Relaxed structures: BiSb3SeTe5

A uniaxial stress strained BiSb3SeTe5 along [001]. Positive strain is tensile. Indices refer to the conventional cell of the ordered crystal (Cm). The atoms and the rest of the lattice relaxed, so that the only stress is the imposed one.

BiSb3SeTe5 (R3m), relaxed in PBE+D3(BJ):
{"group": "R3m", "cell": {"a": 4.263, "c": 59.184}, "sites": [["Bi", "3a", 0, 0, 0.2022], ["Sb", "3a", 0, 0, 0.2981], ["Sb", "3a", 0, 0, 0.6979], ["Sb", "3a", 0, 0, 0.8002], ["Se", "3a", 0, 0, 0.6071], ["Te", "3a", 0, 0, 0.1044], ["Te", "3a", 0, 0, 0.3937], ["Te", "3a", 0, 0, 0.4997], ["Te", "3a", 0, 0, 0.8991], ["Te", "3a", 0, 0, 0.9977]]}

BiSb3SeTe5 (R3m), -1.5% uniaxial strain along [001], relaxed in PBE+D3(BJ):
{"group": "Cm", "cell": {"a": 7.421, "b": 4.278, "c": 19.576, "beta": 97.12}, "sites": [["Bi", "2a", 0.2023, 0, 0.6074], ["Sb", "2a", 0.1978, 0.5, 0.0941], ["Sb", "2a", 0.298, 0, 0.8935], ["Sb", "2a", 0.3002, 0.5, 0.4001], ["Se", "2a", 0.1071, 0.5, 0.8201], ["Te", "2a", 0.1045, 0, 0.3122], ["Te", "2a", 0.3936, 0, 0.1821], ["Te", "2a", 0.3991, 0.5, 0.6987], ["Te", "2a", 0.4976, 0.5, 0.9927], ["Te", "2a", 0.4998, 0, 0.4993]]}

BiSb3SeTe5 (R3m), -0.75% uniaxial strain along [001], relaxed in PBE+D3(BJ):
{"group": "Cm", "cell": {"a": 7.402, "b": 4.269, "c": 19.725, "beta": 97.09}, "sites": [["Bi", "2a", 0.2023, 0, 0.6069], ["Sb", "2a", 0.1978, 0.5, 0.094], ["Sb", "2a", 0.298, 0, 0.8938], ["Sb", "2a", 0.3002, 0.5, 0.4002], ["Se", "2a", 0.1071, 0.5, 0.8206], ["Te", "2a", 0.1045, 0, 0.3127], ["Te", "2a", 0.3936, 0, 0.1817], ["Te", "2a", 0.3991, 0.5, 0.6979], ["Te", "2a", 0.4976, 0.5, 0.9928], ["Te", "2a", 0.4997, 0, 0.4992]]}

BiSb3SeTe5 (R3m), +0.75% uniaxial strain along [001], relaxed in PBE+D3(BJ):
{"group": "Cm", "cell": {"a": 7.365, "b": 4.254, "c": 20.023, "beta": 97.11}, "sites": [["Bi", "2a", 0.2022, 0, 0.6061], ["Sb", "2a", 0.198, 0.5, 0.0937], ["Sb", "2a", 0.298, 0, 0.8946], ["Sb", "2a", 0.3002, 0.5, 0.4006], ["Se", "2a", 0.1069, 0.5, 0.8218], ["Te", "2a", 0.1043, 0, 0.3137], ["Te", "2a", 0.3938, 0, 0.1808], ["Te", "2a", 0.3992, 0.5, 0.6965], ["Te", "2a", 0.4976, 0.5, 0.9931], ["Te", "2a", 0.4998, 0, 0.4991]]}

BiSb3SeTe5 (R3m), +1.5% uniaxial strain along [001], relaxed in PBE+D3(BJ):
{"group": "Cm", "cell": {"a": 7.35, "b": 4.249, "c": 20.172, "beta": 97.13}, "sites": [["Bi", "2a", 0.2023, 0, 0.6056], ["Sb", "2a", 0.1981, 0.5, 0.0935], ["Sb", "2a", 0.2979, 0, 0.895], ["Sb", "2a", 0.3001, 0.5, 0.4009], ["Se", "2a", 0.1068, 0.5, 0.8225], ["Te", "2a", 0.1042, 0, 0.3144], ["Te", "2a", 0.394, 0, 0.1803], ["Te", "2a", 0.3993, 0.5, 0.6956], ["Te", "2a", 0.4976, 0.5, 0.9933], ["Te", "2a", 0.4998, 0, 0.499]]}

BiSb3SeTe5 (R3m), +1.5% uniaxial strain along [001], other dimensions held, relaxed in PBE+D3(BJ):
{"group": "Cm", "cell": {"a": 7.386, "b": 4.26, "c": 20.172, "beta": 97.17}, "sites": [["Bi", "2a", 0.2025, 0, 0.6054], ["Sb", "2a", 0.1981, 0.5, 0.0934], ["Sb", "2a", 0.2975, 0, 0.8951], ["Sb", "2a", 0.3, 0.5, 0.401], ["Se", "2a", 0.1065, 0.5, 0.8229], ["Te", "2a", 0.104, 0, 0.3148], ["Te", "2a", 0.3942, 0, 0.1799], ["Te", "2a", 0.3997, 0.5, 0.6951], ["Te", "2a", 0.4976, 0.5, 0.9933], ["Te", "2a", 0.4999, 0, 0.499]]}
